Computed properties of Pt2Au2CdGe (P-6m2)

This crystal was modelled from Ni2Cu2CdGe (P-6m2; itself made from Ni2In by substitution) by replacing Cu by Au, then replacing Ni by Pt.

Method
The geometry is from PBE (Quantum ESPRESSO, 45 Ry cutoff) under symmetry constraints. Values from the machine-learned potential MACE-MPA-0 follow a separate relaxation.

Computing times, on virtual CPUs of a shared server
Method | k-points | One run
PBE (Quantum ESPRESSO) | 11×11×7 | 1.7 min on 4 CPUs
r2SCAN (VASP) | 11×11×7 | not given
MACE-MPA-0 | n/a | under 1 s on 1 CPU
One run is the wall time to compute the 6-atom cell from scratch, at fixed geometry with those k-points, plus any analysis of its bands, orbitals and charges, which differs between methods.

A machine-learned potential finds that this structure, once disturbed, distorts and gains at least 78 meV per atom. The density of states is a broadened average over interpolated bands, and can be 20% or more from the value at the Fermi level itself.

Structure
{"space_group": "P-6m2 (No. 187)", "abc_angstrom": [4.624, 4.624, 5.631], "angles": [90, 90, 120], "sites": [["Pt", "1f", 0.6667, 0.3333, 0.5], ["Pt", "1c", 0.3333, 0.6667, 0], ["Au", "2g", 0, 0, 0.2503], ["Ge", "1e", 0.6667, 0.3333, 0], ["Cd", "1d", 0.3333, 0.6667, 0.5]]}

Properties
Property | Method and value
Formation energy (eV/atom) | PBE gives −0.099, MACE-MPA-0 gives −0.117
Volume per atom (Å³) | PBE gives 17.38, MACE-MPA-0 gives 17.56
Bulk modulus (GPa) | MACE-MPA-0 gives 135
Density of states at E_F (states/eV per atom) | PBE gives 0.39

It has no band gap in PBE.

Stability
At 0 K, MACE-MPA-0 finds it unstable, with imaginary vibration at the zone centre (down to 68i cm⁻¹).